Relaxed structures: Si3N4

Biaxial strain was applied to Si3N4 in the (001) plane. Positive strain is tensile. The atoms and the rest of the lattice relaxed, so that the only stress is the imposed one.

Si3N4 (I-43d), -2% biaxial strain in the (001) plane, relaxed in PBEsol (VASP):
{"group": "I-42d", "cell": {"a": 6.328, "c": 6.601}, "sites": [["N", "16e", 0.028, 0.72, 0.406], ["Si", "4a", 0, 0, 0], ["Si", "8d", 0.1223, 0.25, 0.625]]}

Si3N4 (I-43d), -2% biaxial strain in the (001) plane, relaxed in LDA (SIESTA):
{"group": "I-42d", "cell": {"a": 6.292, "c": 6.563}, "sites": [["N", "16e", 0.0273, 0.7208, 0.4053], ["Si", "4a", 0, 0, 0], ["Si", "8d", 0.1222, 0.25, 0.625]]}

Si3N4 (I-43d), -1% biaxial strain in the (001) plane, relaxed in PBEsol (VASP):
{"group": "I-42d", "cell": {"a": 6.392, "c": 6.528}, "sites": [["N", "16e", 0.0295, 0.7195, 0.406], ["Si", "4a", 0, 0, 0], ["Si", "8d", 0.1237, 0.25, 0.625]]}

Si3N4 (I-43d), -1% biaxial strain in the (001) plane, relaxed in LDA (SIESTA):
{"group": "I-42d", "cell": {"a": 6.356, "c": 6.491}, "sites": [["N", "16e", 0.0288, 0.7202, 0.4053], ["Si", "4a", 0, 0, 0], ["Si", "8d", 0.1237, 0.25, 0.625]]}

Si3N4 (I-43d), +1% biaxial strain in the (001) plane, relaxed in LDA (SIESTA):
{"group": "I-42d", "cell": {"a": 6.485, "c": 6.353}, "sites": [["N", "16e", 0.0314, 0.7196, 0.4048], ["Si", "4a", 0, 0, 0], ["Si", "8d", 0.1261, 0.25, 0.625]]}

Si3N4 (I-43d), +2% biaxial strain in the (001) plane, relaxed in PBEsol (VASP):
{"group": "I-42d", "cell": {"a": 6.586, "c": 6.32}, "sites": [["N", "16e", 0.033, 0.719, 0.4049], ["Si", "4a", 0, 0, 0], ["Si", "8d", 0.127, 0.25, 0.625]]}

Si3N4 (I-43d), +2% biaxial strain in the (001) plane, relaxed in LDA (SIESTA):
{"group": "I-42d", "cell": {"a": 6.549, "c": 6.286}, "sites": [["N", "16e", 0.0324, 0.7195, 0.4043], ["Si", "4a", 0, 0, 0], ["Si", "8d", 0.127, 0.25, 0.625]]}

Si3N4 (I-43d), +2% biaxial strain in the (001) plane, other dimensions held, relaxed in PBEsol (VASP):
{"group": "I-42d", "cell": {"a": 6.586, "c": 6.457}, "sites": [["N", "16e", 0.033, 0.7178, 0.4066], ["Si", "4a", 0, 0, 0], ["Si", "8d", 0.126, 0.25, 0.625]]}

Si3N4 (I-43d), +2% biaxial strain in the (001) plane, other dimensions held, relaxed in LDA (SIESTA):
{"group": "I-42d", "cell": {"a": 6.549, "c": 6.421}, "sites": [["N", "16e", 0.0325, 0.7183, 0.4061], ["Si", "4a", 0, 0, 0], ["Si", "8d", 0.126, 0.25, 0.625]]}
